Relaxed structures: KMgSb

Biaxial strain was applied to KMgSb in the (001) plane. Positive strain is tensile. The atoms and the rest of the lattice relaxed, so that the only stress is the imposed one.

KMgSb (P4/nmm), relaxed in LDA (VASP):
{"group": "P4/nmm", "origin": 2, "cell": {"a": 4.72, "c": 8.055}, "sites": [["K", "2c", 0.25, 0.25, 0.352], ["Mg", "2a", 0.25, 0.75, 0], ["Sb", "2c", 0.25, 0.25, 0.7943]]}

KMgSb (P4/nmm), relaxed in rSCAN (VASP):
{"group": "P4/nmm", "origin": 2, "cell": {"a": 4.819, "c": 8.264}, "sites": [["K", "2c", 0.25, 0.25, 0.352], ["Mg", "2a", 0.25, 0.75, 0], ["Sb", "2c", 0.25, 0.25, 0.8003]]}

KMgSb (P4/nmm), -1.5% biaxial strain in the (001) plane, relaxed in LDA (VASP):
{"group": "P4/nmm", "origin": 2, "cell": {"a": 4.649, "c": 8.149}, "sites": [["K", "2c", 0.25, 0.25, 0.3538], ["Mg", "2a", 0.25, 0.75, 0], ["Sb", "2c", 0.25, 0.25, 0.7931]]}

KMgSb (P4/nmm), -1.5% biaxial strain in the (001) plane, relaxed in rSCAN (VASP):
{"group": "P4/nmm", "origin": 2, "cell": {"a": 4.746, "c": 8.36}, "sites": [["K", "2c", 0.25, 0.25, 0.3531], ["Mg", "2a", 0.25, 0.75, 0], ["Sb", "2c", 0.25, 0.25, 0.7992]]}

KMgSb (P4/nmm), -3% biaxial strain in the (001) plane, relaxed in LDA (VASP):
{"group": "P4/nmm", "origin": 2, "cell": {"a": 4.579, "c": 8.243}, "sites": [["K", "2c", 0.25, 0.25, 0.3557], ["Mg", "2a", 0.25, 0.75, 0], ["Sb", "2c", 0.25, 0.25, 0.7923]]}

KMgSb (P4/nmm), -3% biaxial strain in the (001) plane, relaxed in rSCAN (VASP):
{"group": "P4/nmm", "origin": 2, "cell": {"a": 4.673, "c": 8.452}, "sites": [["K", "2c", 0.25, 0.25, 0.3546], ["Mg", "2a", 0.25, 0.75, 0], ["Sb", "2c", 0.25, 0.25, 0.7983]]}

KMgSb (P4/nmm), -4.5% biaxial strain in the (001) plane, relaxed in LDA (VASP):
{"group": "P4/nmm", "origin": 2, "cell": {"a": 4.508, "c": 8.338}, "sites": [["K", "2c", 0.25, 0.25, 0.3577], ["Mg", "2a", 0.25, 0.75, 0], ["Sb", "2c", 0.25, 0.25, 0.7916]]}

KMgSb (P4/nmm), -4.5% biaxial strain in the (001) plane, relaxed in rSCAN (VASP):
{"group": "P4/nmm", "origin": 2, "cell": {"a": 4.601, "c": 8.547}, "sites": [["K", "2c", 0.25, 0.25, 0.3562], ["Mg", "2a", 0.25, 0.75, 0], ["Sb", "2c", 0.25, 0.25, 0.7976]]}

KMgSb (P4/nmm), -4.5% biaxial strain in the (001) plane, other dimensions held, relaxed in LDA (VASP):
{"group": "P4/nmm", "origin": 2, "cell": {"a": 4.508, "c": 8.055}, "sites": [["K", "2c", 0.25, 0.25, 0.3585], ["Mg", "2a", 0.25, 0.75, 0], ["Sb", "2c", 0.25, 0.25, 0.7879]]}

KMgSb (P4/nmm), -4.5% biaxial strain in the (001) plane, other dimensions held, relaxed in rSCAN (VASP):
{"group": "P4/nmm", "origin": 2, "cell": {"a": 4.601, "c": 8.269}, "sites": [["K", "2c", 0.25, 0.25, 0.3584], ["Mg", "2a", 0.25, 0.75, 0], ["Sb", "2c", 0.25, 0.25, 0.7939]]}
